Relaxed structures: HgSiSe

In HgSiSe at 1 GPa, every Hg atom was replaced by Zn or Cd. Each began in the structure of HgSiSe, and the atoms and the lattice relaxed at 1 GPa within its symmetry.

HgSiSe (P3m1), at 1 GPa, relaxed in rMS-RPBEl (VASP):
{"group": "P3m1", "cell": {"a": 3.667, "c": 5.744}, "sites": [["Hg", "1b", "1/3", "2/3", 0.0235], ["Se", "1a", 0, 0, 0.5918], ["Si", "1c", "2/3", "1/3", 0.3518]]}

ZnSiSe (P3m1), at 1 GPa, relaxed in r2SCAN (VASP):
{"group": "P3m1", "cell": {"a": 3.584, "c": 4.905}, "sites": [["Se", "1a", 0, 0, 0.639], ["Si", "1c", "2/3", "1/3", 0.3207], ["Zn", "1b", "1/3", "2/3", 0.0072]]}

ZnSiSe (P3m1), at 1 GPa, relaxed in PBEsol (GPAW):
{"group": "P3m1", "cell": {"a": 3.527, "c": 4.901}, "sites": [["Se", "1a", 0, 0, 0.643], ["Si", "1c", "2/3", "1/3", 0.3203], ["Zn", "1b", "1/3", "2/3", 0.0037]]}

ZnSiSe (P3m1), at 1 GPa, relaxed in rMS-RPBEl (VASP):
{"group": "P3m1", "cell": {"a": 3.549, "c": 4.97}, "sites": [["Se", "1a", 0, 0, 0.6347], ["Si", "1c", "2/3", "1/3", 0.3234], ["Zn", "1b", "1/3", "2/3", 0.0089]]}

CdSiSe (P3m1), at 1 GPa, relaxed in r2SCAN (VASP) (doubtful):
{"group": "P3m1", "cell": {"a": 3.703, "c": 5.343}, "sites": [["Cd", "1b", "1/3", "2/3", 0.006], ["Se", "1a", 0, 0, 0.6178], ["Si", "1c", "2/3", "1/3", 0.3432]]}

CdSiSe (P3m1), at 1 GPa, relaxed in PBEsol (GPAW):
{"group": "P3m1", "cell": {"a": 3.631, "c": 5.315}, "sites": [["Cd", "1b", "1/3", "2/3", 0.0045], ["Se", "1a", 0, 0, 0.6214], ["Si", "1c", "2/3", "1/3", 0.3411]]}

CdSiSe (P3m1), at 1 GPa, relaxed in rMS-RPBEl (VASP):
{"group": "P3m1", "cell": {"a": 3.649, "c": 5.484}, "sites": [["Cd", "1b", "1/3", "2/3", 0.0091], ["Se", "1a", 0, 0, 0.6119], ["Si", "1c", "2/3", "1/3", 0.346]]}
